Relaxed structures: ZrTiSiGe

In ZrTiSiGe, every Zr atom was replaced by Nb or Hf. Each began in the structure of ZrTiSiGe, and the atoms and the lattice relaxed within its symmetry.

NbTiSiGe (Pmmm), held on the lattice of ZrTiSiGe, relaxed in PBE (VASP):
{"group": "Pmmm", "cell": {"a": 3.832, "b": 3.854, "c": 4.66}, "sites": [["Ge", "1g", 0, 0.5, 0.5], ["Nb", "1d", 0.5, 0, 0.5], ["Si", "1f", 0.5, 0.5, 0], ["Ti", "1a", 0, 0, 0]]}
